Crystal record: MoFeB2 (Pmc21)

MoFeB2 was derived from CrFeB2 (Pmc21) by replacing Cr by Mo.

We optimised the atoms and lattice with plane-wave PBEsol in GPAW, keeping the symmetry. We then ran r2SCAN (Quantum ESPRESSO) on the result. For comparison we relaxed it with the machine-learned potential MACE-MPA-0 and RPBE (VASP).

Computing times, on virtual CPUs of a shared server
Method | k-points | One run
PBEsol (GPAW) | 13×9×7 | 91 s on 8 CPUs
RPBE (VASP) | 13×9×7 | not given
r2SCAN (Quantum ESPRESSO) | 13×9×7 | not given
MACE-MPA-0 | n/a | under 1 s on 1 CPU
One run is the wall time to compute the 8-atom cell from scratch, at fixed geometry with those k-points, plus any analysis of its bands, orbitals and charges, which differs between methods.

The density of states is a broadened average over interpolated bands, and can be 20% or more from the value at the Fermi level itself. Bulk MoFeB2 was computed with parallel spins. At its relaxed geometry under PBEsol, one antiparallel start ends about 85 meV per magnetic atom higher, and no other order was tried.

data_MoFeB2
_symmetry_space_group_name_H-M 'Pmc21'
_symmetry_Int_Tables_number 26
_cell_length_a 2.974
_cell_length_b 4.328
_cell_length_c 5.668
_cell_angle_alpha 90
_cell_angle_beta 90
_cell_angle_gamma 90
loop_
_atom_site_label
_atom_site_fract_x
_atom_site_fract_y
_atom_site_fract_z
B1 0 0.3837 0.0348
B2 0.5 0.1747 0.9716
Mo1 0 0.1221 0.6754
Fe1 0.5 0.371 0.3181

At 0 K, MACE-MPA-0 finds no imaginary vibration in a supercell of 32 atoms.

Property | PBEsol | MACE-MPA-0 | r2SCAN | RPBE
Formation energy (eV/atom) | −0.433 | −0.379 | n/a | −0.369
Spin moment per atom (μB) | 0.36 | n/a | 0.58 | 0.42
Volume per atom (Å³) | 9.12 | 9.28 | n/a | 9.49
Bulk modulus (GPa) | n/a | 252 | n/a | n/a
Density of states at E_F (states/eV per atom) | 0.63 | n/a | 0.47 | 0.58

It has no band gap in PBEsol, and the states at the Fermi level are mainly Fe d and Mo d.